Crystal record: HfCrTa2C4 (C2/m)

This crystal was built from TiCrTa2C4 (C2/m; itself made from TiTaC2 by substitution) by replacing Ti by Hf.

r2SCAN: meta-GGA DFT (our DFT code), gave the structure
PBEsol: plane-wave DFT (our DFT code), relaxed for itself
MACE-MPA-0: machine-learned potential, relaxed for itself

Computing times, on virtual CPUs of a shared AMD EPYC server
Method | k-points | One run
r2SCAN (our DFT code) | 13×13×8 | 2.8 min on 2 CPUs
PBEsol (our DFT code) | 13×13×8 | 1.9 min on 2 CPUs
r2SCAN+rVV10 (our DFT code) | 13×13×8 | 1.9 min on 2 CPUs
HSE06 (our DFT code) | 11×11×7 | 85 s on 16 CPUs
HISS (our DFT code) | 11×11×7 | 66 s on 16 CPUs
MACE-MPA-0 | n/a | under 1 s on 1 CPU
PBEsol+DMFT (w2dynamics) | 12×12×6 | not given
One run is the wall time to compute the 8-atom cell from scratch, at fixed geometry with those k-points, plus any analysis of its bands, orbitals and charges, which differs between methods. DMFT's k-points and times are for primitive cells, which can have fewer atoms, and one run covers its bands and all the iterations of its loop.

r2SCAN tends to overstate a metal's moments. The formation energy's elemental references include diamond-cubic C. Bulk HfCrTa2C4 was computed with parallel spins. At its relaxed geometry under PBEsol, the lower of two antiparallel starts ends about 15 meV per magnetic atom higher, and no other order was tried. That test may not hold for r2SCAN, which finds much larger moments.

The crystal is monoclinic (C2/m). Its primitive cell in extended XYZ format, in Å:
8
Lattice="5.2193 -1.5801 0.0023 5.2193 1.5801 0.0023 -0.954 0 5.377" pbc="T T T"
C 6.17 0 2.062
C 3.315 0 3.32
C 0.508 0 4.671
C 8.977 0 0.71
Hf 5.219 0 0.002
Cr -0.477 0 2.689
Ta 7.076 0 4.001
Ta 2.409 0 1.381

Property | r2SCAN | PBEsol | MACE-MPA-0
Formation energy (eV/atom) | −0.650 | −0.523 | −0.552
Spin moment per atom (μB) | 0.30 | 0.24 | n/a
Volume per atom (Å³) | 11.09 | 10.75 | 10.87
Bulk modulus (GPa) | 273 | 280 | 291

It has no band gap in r2SCAN. It has none in HSE06 or HISS either. Local-orbital PBEsol in the program CP2K disagrees on the spin moment per atom, giving 0.00 μB. Dynamical mean-field theory (PBEsol+DMFT in w2dynamics; U = 4.5 eV and J = 0.7 eV on Cr d) describes the paramagnet at 600 K. Such results depend on U and J. The paramagnet is a bad metal, in which d electrons of Cr scatter too strongly to form quasiparticles, so it has no mass enhancement. It has unscreened d moments of up to 1.9 μB.

At 0 K, PBEsol finds no imaginary vibration at the zone centre, though MACE-MPA-0 finds it unstable, with imaginary vibration in a supercell of 64 atoms (down to 68i cm⁻¹).